Relaxed structures: Mg2Pb2SnSe5

Hydrostatic pressure was applied to Mg2Pb2SnSe5. The atoms and the lattice relaxed at each pressure.

Mg2Pb2SnSe5 (I4/mmm), unstable to distortion according to a learned potential, relaxed in PBEsol (VASP):
{"group": "I4/mmm", "cell": {"a": 4.167, "c": 29.002}, "sites": [["Mg", "4e", 0, 0, 0.4037], ["Pb", "4e", 0, 0, 0.1981], ["Se", "2b", 0, 0, 0.5], ["Se", "4e", 0, 0, 0.098], ["Se", "4e", 0, 0, 0.3118], ["Sn", "2a", 0, 0, 0]]}

Mg2Pb2SnSe5 (I4/mmm), at 2 GPa, relaxed in r2SCAN (VASP):
{"group": "I4/mmm", "cell": {"a": 4.157, "c": 28.945}, "sites": [["Mg", "4e", 0, 0, 0.4042], ["Pb", "4e", 0, 0, 0.1981], ["Se", "2b", 0, 0, 0.5], ["Se", "4e", 0, 0, 0.0979], ["Se", "4e", 0, 0, 0.3133], ["Sn", "2a", 0, 0, 0]]}

Mg2Pb2SnSe5 (I4/mmm), at 2 GPa, relaxed in PBEsol (VASP):
{"group": "I4/mmm", "cell": {"a": 4.117, "c": 28.67}, "sites": [["Mg", "4e", 0, 0, 0.4038], ["Pb", "4e", 0, 0, 0.1993], ["Se", "2b", 0, 0, 0.5], ["Se", "4e", 0, 0, 0.0983], ["Se", "4e", 0, 0, 0.3116], ["Sn", "2a", 0, 0, 0]]}

Mg2Pb2SnSe5 (I4/mmm), at 4 GPa, relaxed in r2SCAN (VASP):
{"group": "I4/mmm", "cell": {"a": 4.112, "c": 28.651}, "sites": [["Mg", "4e", 0, 0, 0.4044], ["Pb", "4e", 0, 0, 0.1991], ["Se", "2b", 0, 0, 0.5], ["Se", "4e", 0, 0, 0.0981], ["Se", "4e", 0, 0, 0.3131], ["Sn", "2a", 0, 0, 0]]}

Mg2Pb2SnSe5 (I4/mmm), at 4 GPa, relaxed in PBEsol (VASP):
{"group": "I4/mmm", "cell": {"a": 4.073, "c": 28.389}, "sites": [["Mg", "4e", 0, 0, 0.404], ["Pb", "4e", 0, 0, 0.2003], ["Se", "2b", 0, 0, 0.5], ["Se", "4e", 0, 0, 0.0985], ["Se", "4e", 0, 0, 0.3116], ["Sn", "2a", 0, 0, 0]]}

Mg2Pb2SnSe5 (I4/mmm), at 8 GPa, relaxed in r2SCAN (VASP):
{"group": "I4/mmm", "cell": {"a": 4.038, "c": 28.185}, "sites": [["Mg", "4e", 0, 0, 0.4048], ["Pb", "4e", 0, 0, 0.2007], ["Se", "2b", 0, 0, 0.5], ["Se", "4e", 0, 0, 0.0985], ["Se", "4e", 0, 0, 0.3134], ["Sn", "2a", 0, 0, 0]]}

Mg2Pb2SnSe5 (I4/mmm), at 8 GPa, relaxed in PBEsol (VASP):
{"group": "I4/mmm", "cell": {"a": 4.001, "c": 27.949}, "sites": [["Mg", "4e", 0, 0, 0.4046], ["Pb", "4e", 0, 0, 0.2016], ["Se", "2b", 0, 0, 0.5], ["Se", "4e", 0, 0, 0.0988], ["Se", "4e", 0, 0, 0.3123], ["Sn", "2a", 0, 0, 0]]}
